Relaxed structures: ScRu6P4

One point defect at a time was put into ScRu6P4: P vacancy (9-fold site); Ru vacancy (11-fold site); Ru vacancy (4-fold site). The perfect cell has 33 atoms. Its lattice was held, and the atoms relaxed.

ScRu6P4 (P-6m2), relaxed in r2SCAN:
{"group": "P-6m2", "cell": {"a": 6.887, "c": 3.651}, "sites": [["P", "1c", "1/3", "2/3", 0], ["P", "3k", 0.372, 0.186, 0.5], ["Ru", "3j", 0.5357, 0.0715, 0], ["Ru", "3k", 0.1969, 0.3938, 0.5], ["Sc", "1a", 0, 0, 0]]}

ScRu6P4 (P-6m2), relaxed in PBEsol:
{"group": "P-6m2", "cell": {"a": 6.847, "c": 3.641}, "sites": [["P", "1c", "1/3", "2/3", 0], ["P", "3k", 0.3751, 0.1875, 0.5], ["Ru", "3j", 0.5355, 0.0709, 0], ["Ru", "3k", 0.1971, 0.3941, 0.5], ["Sc", "1a", 0, 0, 0]]}

ScRu6P4 (P-6m2), relaxed in r2SCAN+SOC:
{"group": "P-6m2", "cell": {"a": 6.888, "c": 3.651}, "sites": [["P", "1c", "1/3", "2/3", 0], ["P", "3k", 0.3719, 0.1859, 0.5], ["Ru", "3j", 0.5357, 0.0715, 0], ["Ru", "3k", 0.1969, 0.3938, 0.5], ["Sc", "1a", 0, 0, 0]]}

A neutral P vacancy (9-fold site) in ScRu6P4 (P-6m2), 33-atom cell, relaxed in r2SCAN:
{"group": "R32", "cell": {"a": 11.929, "c": 10.954}, "sites": [["P", "6c", 0, 0, 0.1832], ["P", "9d", 0, 0.4836, 0], ["P", "18f", 0.0037, 0.4824, 0.6717], ["Ru", "9d", 0, 0.8653, 0], ["Ru", "9e", 0, 0.217, 0.5], ["Ru", "18f", 0.0001, 0.8632, 0.3625], ["Ru", "18f", 0.0073, 0.1986, 0.8232], ["Sc", "9e", 0, 0.6526, 0.5]]}

A neutral P vacancy (9-fold site) in ScRu6P4 (P-6m2), 33-atom cell, relaxed in PBEsol:
{"group": "R32", "cell": {"a": 11.859, "c": 10.923}, "sites": [["P", "6c", 0, 0, 0.3171], ["P", "9e", 0, 0.4827, 0.5], ["P", "18f", 0.0038, 0.4807, 0.171], ["Ru", "9d", 0, 0.2151, 0], ["Ru", "9e", 0, 0.8658, 0.5], ["Ru", "18f", 0.0003, 0.8644, 0.1392], ["Ru", "18f", 0.0061, 0.1988, 0.3247], ["Sc", "9d", 0, 0.6528, 0]]}

A neutral P vacancy (9-fold site) in ScRu6P4 (P-6m2), 33-atom cell, relaxed in r2SCAN+SOC:
{"group": "R32", "cell": {"a": 11.93, "c": 10.953}, "sites": [["P", "6c", 0, 0, 0.3168], ["P", "9e", 0, 0.4837, 0.5], ["P", "18f", 0.0037, 0.4824, 0.1717], ["Ru", "9d", 0, 0.2171, 0], ["Ru", "9e", 0, 0.8653, 0.5], ["Ru", "18f", 0.0001, 0.8632, 0.8625], ["Ru", "18f", 0.0073, 0.1986, 0.3231], ["Sc", "9d", 0, 0.6525, 0]]}

A neutral Ru vacancy (11-fold site) in ScRu6P4 (P-6m2), 33-atom cell, relaxed in r2SCAN:
32
Lattice="3.4435 -5.9643 -3.6514 -6.887 0 -3.6514 3.4435 5.9643 -3.6514" pbc="T T T"
Ru 1.316 -3.159 -7.3
Sc 0.103 0.098 -7.334
Ru 3.51 0.388 -7.263
Ru -2.025 2.731 -7.342
P 3.448 -2.021 -7.247
Ru -3.436 -3.647 -5.716
Ru -2.013 -1.168 -5.692
P -1.484 -4.88 -5.558
P 0.007 -2.23 -5.553
P 1.503 -4.87 -5.466
Ru -4.839 -1.191 -5.457
Ru 2.055 -1.178 -5.497
P -1.918 1.134 -5.488
P 1.946 1.13 -5.481
P 4.979 1.102 -5.477
Ru 0.032 2.343 -5.46
P 3.438 3.714 -5.473
Ru -1.349 4.755 -5.477
Ru 1.43 4.765 -5.494
P -4.953 1.109 -5.401
P -3.402 3.725 -5.396
Ru 3.448 -3.638 -5.262
Ru 4.884 -1.165 -5.238
Ru -1.438 -3.236 -3.774
Ru 1.235 -3.126 -3.651
P -3.413 -1.976 -3.707
P 3.287 -1.897 -3.651
Sc 0.008 -0.005 -3.651
Ru -3.493 0.44 -3.654
Ru 3.325 0.493 -3.651
Sc 3.41 5.826 -3.62
Ru 2.083 2.864 -3.529

A neutral Ru vacancy (11-fold site) in ScRu6P4 (P-6m2), 33-atom cell, relaxed in PBEsol:
32
Lattice="3.4233 -5.9294 -3.6412 -6.8466 0 -3.6412 3.4233 5.9294 -3.6412" pbc="T T T"
Ru 1.321 -3.149 -7.278
Sc 0.11 0.104 -7.314
Ru 3.472 0.386 -7.25
Ru -2.022 2.729 -7.314
P 3.43 -2.004 -7.225
Ru -3.415 -3.619 -5.683
Ru -2.003 -1.162 -5.666
P -1.46 -4.837 -5.544
P 0.003 -2.239 -5.539
Ru 2.039 -1.17 -5.476
P -1.926 1.137 -5.474
P 1.951 1.137 -5.465
P 4.931 1.106 -5.462
P 3.414 3.671 -5.458
Ru -1.344 4.729 -5.462
Ru 1.418 4.737 -5.475
P 1.476 -4.829 -5.449
Ru -4.814 -1.181 -5.447
P -4.906 1.117 -5.384
Ru 0.03 2.333 -5.449
P -3.387 3.683 -5.38
Ru 3.428 -3.613 -5.257
Ru 4.85 -1.162 -5.241
Ru -1.421 -3.204 -3.758
P -3.396 -1.968 -3.699
Ru 1.24 -3.117 -3.64
P 3.286 -1.897 -3.641
Sc -0.002 0.001 -3.641
Ru -3.459 0.431 -3.645
Ru 3.319 0.484 -3.642
Sc 3.389 5.782 -3.609
Ru 2.064 2.833 -3.524

A neutral Ru vacancy (11-fold site) in ScRu6P4 (P-6m2), 33-atom cell, relaxed in r2SCAN+SOC:
32
Lattice="3.4439 -5.965 -3.6509 -6.8878 0 -3.6509 3.4439 5.965 -3.6509" pbc="T T T"
Ru 1.316 -3.16 -7.3
Sc 0.102 0.099 -7.333
Ru 3.511 0.388 -7.263
Ru -2.025 2.73 -7.341
P 3.449 -2.021 -7.246
Ru -3.437 -3.647 -5.716
Ru -2.013 -1.168 -5.692
P -1.485 -4.881 -5.557
P 0.006 -2.229 -5.553
P 1.503 -4.871 -5.466
Ru -4.839 -1.191 -5.456
Ru 2.055 -1.179 -5.496
P -1.918 1.134 -5.487
P 1.946 1.13 -5.48
P 4.98 1.102 -5.476
Ru 0.032 2.343 -5.46
P 3.439 3.715 -5.472
Ru -1.348 4.755 -5.476
Ru 1.43 4.766 -5.493
P -4.954 1.109 -5.4
P -3.403 3.726 -5.395
Ru 3.449 -3.638 -5.261
Ru 4.884 -1.165 -5.237
Ru -1.438 -3.237 -3.773
Ru 1.236 -3.127 -3.651
P -3.413 -1.976 -3.707
P 3.287 -1.898 -3.651
Sc 0.009 -0.005 -3.651
Ru -3.494 0.441 -3.653
Ru 3.325 0.493 -3.651
Sc 3.41 5.827 -3.619
Ru 2.084 2.864 -3.528

A neutral Ru vacancy (4-fold site) in ScRu6P4 (P-6m2), 33-atom cell, relaxed in r2SCAN:
32
Lattice="3.4435 -5.9643 -3.6514 -6.887 0 -3.6514 3.4435 5.9643 -3.6514" pbc="T T T"
Ru -1.339 -3.17 -7.302
P -3.451 -1.973 -7.276
P 3.439 -1.985 -7.303
Sc 0.008 -0.005 -7.303
Ru 3.464 0.427 -7.302
Ru 2.076 2.744 -7.303
Ru -2.108 2.798 -7.312
Sc -3.385 5.9 -7.309
P -1.519 -4.84 -5.487
P 1.511 -4.849 -5.477
Ru -3.432 -3.589 -5.492
P -0.012 -2.229 -5.467
Ru -2.051 -1.198 -5.462
Ru 2.026 -1.179 -5.465
Ru 4.847 -1.15 -5.465
P -4.928 1.117 -5.472
P -1.944 1.087 -5.478
P 1.913 1.106 -5.478
P 4.974 1.14 -5.476
Ru -0.024 2.342 -5.489
P 3.456 3.71 -5.482
P -3.445 3.755 -5.476
Ru -1.41 4.799 -5.489
Ru 1.435 4.803 -5.507
Ru 3.445 -3.644 -5.447
P -3.461 -1.989 -3.678
Ru -3.496 0.422 -3.674
Ru -2.081 2.751 -3.652
Ru 2.078 2.777 -3.651
Ru 1.331 -3.148 -3.628
Sc 0.085 -0.018 -3.645
Ru 3.409 0.427 -3.643

A neutral Ru vacancy (4-fold site) in ScRu6P4 (P-6m2), 33-atom cell, relaxed in PBEsol:
32
Lattice="3.4233 -5.9294 -3.6412 -6.8466 0 -3.6412 3.4233 5.9294 -3.6412" pbc="T T T"
Ru -1.339 -3.159 -7.282
P -3.435 -1.962 -7.252
P 3.42 -1.975 -7.282
Sc 0.011 -0.006 -7.282
Ru 3.439 0.422 -7.28
Ru 2.066 2.739 -7.282
Ru -2.092 2.782 -7.291
Sc -3.375 5.871 -7.285
P -1.494 -4.802 -5.469
P 1.484 -4.81 -5.462
Ru -3.414 -3.568 -5.472
P -0.012 -2.234 -5.455
Ru -2.041 -1.189 -5.452
P -4.888 1.105 -5.457
P -1.946 1.095 -5.466
P 1.92 1.109 -5.464
P 4.926 1.138 -5.458
Ru -0.02 2.334 -5.476
P -3.424 3.712 -5.46
P 3.446 3.681 -5.466
Ru -1.399 4.77 -5.474
Ru 1.426 4.773 -5.489
Ru 3.426 -3.621 -5.435
Ru 2.016 -1.173 -5.45
Ru 4.816 -1.15 -5.447
P -3.442 -1.973 -3.671
Ru -3.468 0.414 -3.664
Ru 1.331 -3.134 -3.618
Sc 0.075 -0.012 -3.638
Ru 3.392 0.421 -3.632
Ru -2.069 2.74 -3.643
Ru 2.066 2.76 -3.641

A neutral Ru vacancy (4-fold site) in ScRu6P4 (P-6m2), 33-atom cell, relaxed in r2SCAN+SOC:
32
Lattice="3.4439 -5.965 -3.6509 -6.8878 0 -3.6509 3.4439 5.965 -3.6509" pbc="T T T"
Ru -1.338 -3.169 -7.301
P -3.452 -1.972 -7.275
P 3.439 -1.985 -7.302
Sc 0.008 -0.005 -7.302
Ru 3.464 0.427 -7.301
Ru 2.075 2.743 -7.302
Ru -2.109 2.798 -7.31
Sc -3.385 5.9 -7.309
P -1.519 -4.84 -5.486
P 1.512 -4.85 -5.476
Ru -3.432 -3.589 -5.492
P -0.012 -2.229 -5.466
Ru -2.051 -1.198 -5.461
Ru 2.026 -1.179 -5.464
Ru 4.848 -1.15 -5.464
P -4.929 1.117 -5.471
P -1.943 1.086 -5.478
P 1.912 1.105 -5.477
P 4.975 1.14 -5.475
Ru -0.024 2.342 -5.489
P 3.456 3.71 -5.481
P -3.445 3.756 -5.476
Ru -1.41 4.8 -5.489
Ru 1.435 4.804 -5.507
Ru 3.445 -3.645 -5.446
P -3.462 -1.989 -3.678
Ru -3.496 0.423 -3.674
Ru -2.082 2.752 -3.652
Ru 2.078 2.777 -3.651
Ru 1.33 -3.149 -3.628
Sc 0.086 -0.018 -3.644
Ru 3.41 0.427 -3.642
